Relaxed structures: Ca2SiCO6

In Ca2SiCO6, one Ca atom in 8 was replaced by Mg or Lu. All runs used one cell of 40 atoms, in which the atoms and the lattice relaxed.

Ca2SiCO6 (R32), relaxed in r2SCAN (VASP):
{"group": "R32", "cell": {"a": 5.227, "c": 16.681}, "sites": [["C", "3b", 0, 0, 0.5], ["Ca", "6c", 0, 0, 0.2485], ["O", "9d", 0, 0.7006, 0], ["O", "9e", 0, 0.2481, 0.5], ["Si", "3a", 0, 0, 0]]}

Mg substituting for Ca in Ca2SiCO6 (R32), 1 in 8, relaxed in r2SCAN (VASP):
{"group": "R3", "cell": {"a": 10.354, "c": 16.468}, "sites": [["C", "3a", 0, 0, 0.7514], ["C", "9b", 0.0117, 0.5053, 0.7471], ["Ca", "3a", 0, 0, 0.5006], ["Ca", "9b", 0.0036, 0.5004, 0.0016], ["Ca", "9b", 0.0039, 0.5019, 0.4978], ["Mg", "3a", 0, 0, 0.9975], ["O", "9b", 0.0069, 0.3778, 0.7478], ["O", "9b", 0.0141, 0.6796, 0.5843], ["O", "9b", 0.0213, 0.1916, 0.584], ["O", "9b", 0.0379, 0.8437, 0.0763], ["O", "9b", 0.129, 0.1206, 0.7516], ["O", "9b", 0.1512, 0.0009, 0.2472], ["O", "9b", 0.1585, 0.7131, 0.0846], ["O", "9b", 0.1711, 0.0159, 0.9245], ["Si", "3a", 0, 0, 0.2444], ["Si", "9b", 0.1685, 0.8265, 0.5886]]}

Mg substituting for Ca in Ca2SiCO6 (R32), 1 in 8, relaxed in PBE (VASP):
{"group": "R3", "cell": {"a": 10.434, "c": 16.759}, "sites": [["C", "3a", 0, 0, 0.7513], ["C", "9b", 0.0102, 0.5042, 0.747], ["Ca", "3a", 0, 0, 0.501], ["Ca", "9b", 0.0026, 0.501, 0.4982], ["Ca", "9b", 0.0027, 0.5001, 0.0016], ["Mg", "3a", 0, 0, 0.997], ["O", "9b", 0.0059, 0.3771, 0.7482], ["O", "9b", 0.0134, 0.6795, 0.5837], ["O", "9b", 0.0208, 0.1908, 0.5841], ["O", "9b", 0.039, 0.8428, 0.0764], ["O", "9b", 0.1277, 0.1219, 0.7514], ["O", "9b", 0.1513, 0.0005, 0.2479], ["O", "9b", 0.1599, 0.713, 0.084], ["O", "9b", 0.1717, 0.016, 0.9242], ["Si", "3a", 0, 0, 0.2458], ["Si", "9b", 0.168, 0.8267, 0.5884]]}

Lu substituting for Ca in Ca2SiCO6 (R32), 1 in 8, spin-polarized, relaxed in r2SCAN (VASP):
{"group": "R3", "cell": {"a": 10.426, "c": 16.758}, "sites": [["C", "3a", 0, 0, 0.7514], ["C", "9b", 0.0056, 0.5007, 0.7485], ["Ca", "3a", 0, 0, 0.4976], ["Ca", "9b", 0.0004, 0.5003, 0.0013], ["Ca", "9b", 0.0005, 0.5005, 0.4982], ["Lu", "3a", 0, 0, 0.0012], ["O", "9b", 0.0031, 0.3758, 0.7488], ["O", "9b", 0.0159, 0.6811, 0.5834], ["O", "9b", 0.0163, 0.1865, 0.5811], ["O", "9b", 0.0422, 0.8433, 0.0791], ["O", "9b", 0.126, 0.1229, 0.7516], ["O", "9b", 0.1515, 0.0013, 0.2498], ["O", "9b", 0.1601, 0.712, 0.0843], ["O", "9b", 0.1728, 0.4891, 0.5888], ["Si", "3a", 0, 0, 0.249], ["Si", "9b", 0.1662, 0.8315, 0.5854]]}

Lu substituting for Ca in Ca2SiCO6 (R32), 1 in 8, spin-polarized, relaxed in PBE (VASP):
{"group": "R3", "cell": {"a": 10.503, "c": 17.04}, "sites": [["C", "3a", 0, 0, 0.7513], ["C", "9b", 0.0052, 0.5001, 0.7482], ["Ca", "3a", 0, 0, 0.4987], ["Ca", "9b", 0.0006, 0.5004, 0.0008], ["Ca", "9b", 0.0009, 0.5005, 0.4987], ["Lu", "3a", 0, 0, 0.0017], ["O", "9b", 0.0034, 0.3756, 0.7488], ["O", "9b", 0.0151, 0.6807, 0.5831], ["O", "9b", 0.0162, 0.1864, 0.5815], ["O", "9b", 0.0425, 0.8428, 0.0789], ["O", "9b", 0.1257, 0.123, 0.7515], ["O", "9b", 0.1518, 0.0012, 0.2495], ["O", "9b", 0.1614, 0.7128, 0.0837], ["O", "9b", 0.1731, 0.4896, 0.5894], ["Si", "3a", 0, 0, 0.2484], ["Si", "9b", 0.166, 0.8311, 0.5857]]}
